Relaxed structures: Ti3Ir

In Ti3Ir, one Ir atom in 8 was replaced by Ni, Pd or Hg. All runs used one cell of 32 atoms, in which the atoms and the lattice relaxed.

Ti3Ir (Pm-3n), relaxed in PBE (Quantum ESPRESSO):
{"group": "Pm-3n", "cell": {"a": 5.016}, "sites": [["Ir", "2a", 0, 0, 0], ["Ti", "6c", 0, 0.5, 0.25]]}

Ni substituting for Ir in Ti3Ir (Pm-3n), 1 in 8, relaxed in PBE (Quantum ESPRESSO):
{"group": "Im-3", "cell": {"a": 10.017}, "sites": [["Ir", "6b", 0, 0, 0.5], ["Ir", "8c", 0.25, 0.25, 0.25], ["Ni", "2a", 0, 0, 0], ["Ti", "24g", 0, 0.1228, 0.2501], ["Ti", "24g", 0, 0.3736, 0.2508]]}

Pd substituting for Ir in Ti3Ir (Pm-3n), 1 in 8, relaxed in PBE (Quantum ESPRESSO):
{"group": "Im-3", "cell": {"a": 10.045}, "sites": [["Ir", "6b", 0, 0, 0.5], ["Ir", "8c", 0.25, 0.25, 0.25], ["Pd", "2a", 0, 0, 0], ["Ti", "24g", 0, 0.1246, 0.2535], ["Ti", "24g", 0, 0.3741, 0.2508]]}

Hg substituting for Ir in Ti3Ir (Pm-3n), 1 in 8, relaxed in PBE (Quantum ESPRESSO):
{"group": "Im-3", "cell": {"a": 10.078}, "sites": [["Hg", "2a", 0, 0, 0], ["Ir", "6b", 0, 0, 0.5], ["Ir", "8c", 0.25, 0.25, 0.25], ["Ti", "24g", 0, 0.1256, 0.2581], ["Ti", "24g", 0, 0.3742, 0.2501]]}
